Monoclinic AgSbO2 from first principles

AgSbO2 was modelled from KSbO2 (C2/c) by replacing K by Na, then replacing Na by Ag.

Method
Our DFT code relaxed the cell in r2SCAN, with our DFT code's soft PAW datasets, plane waves to 500 eV, Gaussian smearing of 0.02 eV. That geometry also served for the hybrid HSE06 (VASP). A copy was also relaxed with PBEsol (our DFT code) and the machine-learned potential MACE-MPA-0.

Computing times, on virtual CPUs of a shared AMD EPYC server
Method | k-points | One run
r2SCAN (our DFT code) | 6×6×6 | 63 s on 1 CPU
PBEsol (our DFT code) | 6×6×6 | 41 s on 1 CPU
r2SCAN+D4 (our DFT code) | 6×6×6 | 45 s on 1 CPU
DD-r2SCANH (VASP) | 3×3×3 | not given
HSE06 (VASP) | 3×3×3 | not given
MACE-MPA-0 | n/a | under 1 s on 1 CPU
One run is the wall time to compute the 8-atom cell from scratch, at fixed geometry with those k-points, plus any analysis of its bands, orbitals and charges, which differs between methods. One run of DD-r2SCANH (VASP) leaves out the run for its permittivity.

The cell's proportions changed by 47% as it relaxed. Spin-orbit coupling is left out of the properties listed below, though the crystal holds Sb.

Structure
{"space_group": "C2/c (No. 15)", "abc_angstrom": [7.811, 7.633, 5.464], "angles": [90, 124.64, 90], "sites": [["O", "8f", 0.1766, 0.5567, 0.0696], ["Ag", "4e", 0, 0.0863, 0.25], ["Sb", "4e", 0, 0.6154, 0.25]]}

Sb has 4 O at 1.98 to 2.15 Å.

Stability
At 0 K, r2SCAN finds no imaginary vibration at the zone centre, though PBEsol finds it unstable against strain.

Properties
Property | r2SCAN | HSE06 | PBEsol | MACE-MPA-0
Band gap (eV) | 1.52 | 2.21 | 0.95 | n/a
Formation energy (eV/atom) | −0.928 | n/a | −0.835 | −1.002
Volume per atom (Å³) | 16.75 | n/a | 16.74 | 18.97
Mean static permittivity | 13.0 | n/a | n/a | n/a
Harmonic-mean electron mass (m_e) | 0.675 | n/a | 0.705 | n/a
Harmonic-mean hole mass (m_e) | 1.26 | n/a | 1.12 | n/a

In r2SCAN the valence edge is mainly O p and Ag d.